Relaxed structures: TaS2

In a sheet of TaS2, every Ta atom was replaced by Ti, Nb or Hf. Each began in the structure of TaS2, and the atoms and the in-plane lattice relaxed within its symmetry.

A sheet of HfS2, held on the lattice of TaS2, relaxed in PBE (GPAW):
3
Lattice="3.3816 0 0 -1.6908 2.9285 0 0 0 16.0922" pbc="T T F"
S 0 1.952 6.479
Hf 0 0 8.046
S 1.691 0.976 9.613
